La2MnGa6 (Fm-3m)

The starting structure is that of Sm2MnGa6 (Fm-3m), with Sm replaced by La.

How was it computed?
The geometry is from PBEsol (GPAW, 450 eV cutoff) under symmetry constraints. Values from the machine-learned potential MACE-MPA-0 follow a separate relaxation.

Computing times, on virtual CPUs of a shared server
Method | k-points | One run
PBEsol (GPAW) | 7×7×7 | 4.8 min on 2 CPUs
MACE-MPA-0 | n/a | under 1 s on 1 CPU
One run is the wall time to compute the 9-atom cell from scratch, at fixed geometry with those k-points, plus any analysis of its bands, orbitals and charges, which differs between methods.

The density of states is a broadened average over interpolated bands, and can be 20% or more from the value at the Fermi level itself. The formation energy's elemental references include antiferromagnetic fcc Mn. Bulk La2MnGa6 was computed with parallel spins. At its relaxed geometry under PBEsol, one antiparallel start ends about 115 meV per magnetic atom higher, and no other order was tried.

Where are the atoms?
The crystal is cubic (Fm-3m). Its primitive cell in JSON:
{"lattice_angstrom": [[0.0, 4.4406, 4.4406], [4.4406, 0.0, 4.4406], [4.4406, 4.4406, 0.0]], "species": ["Mn", "Ga", "Ga", "Ga", "Ga", "Ga", "Ga", "La", "La"], "fractional": [[0.5, 0.5, 0.5], [0.7807, 0.7807, 0.2193], [0.2193, 0.7807, 0.2193], [0.7807, 0.2193, 0.2193], [0.2193, 0.2193, 0.7807], [0.7807, 0.2193, 0.7807], [0.2193, 0.7807, 0.7807], [0.75, 0.75, 0.75], [0.25, 0.25, 0.25]]}

What is known of its stability?
At 0 K, PBEsol finds no imaginary vibration at the zone centre.

What does the calculation predict?
Formation energy (eV/atom): PBEsol gives −0.580, MACE-MPA-0 gives −0.589
Spin moment per atom (μB): PBEsol gives 0.26
Volume per atom (Å³): PBEsol gives 19.46, MACE-MPA-0 gives 20.31
Bulk modulus (GPa): PBEsol gives 83, MACE-MPA-0 gives 60
Density of states at E_F (states/eV per atom): PBEsol gives 0.34

It has no band gap in PBEsol, and the states at the Fermi level are mainly Mn d and Ga p.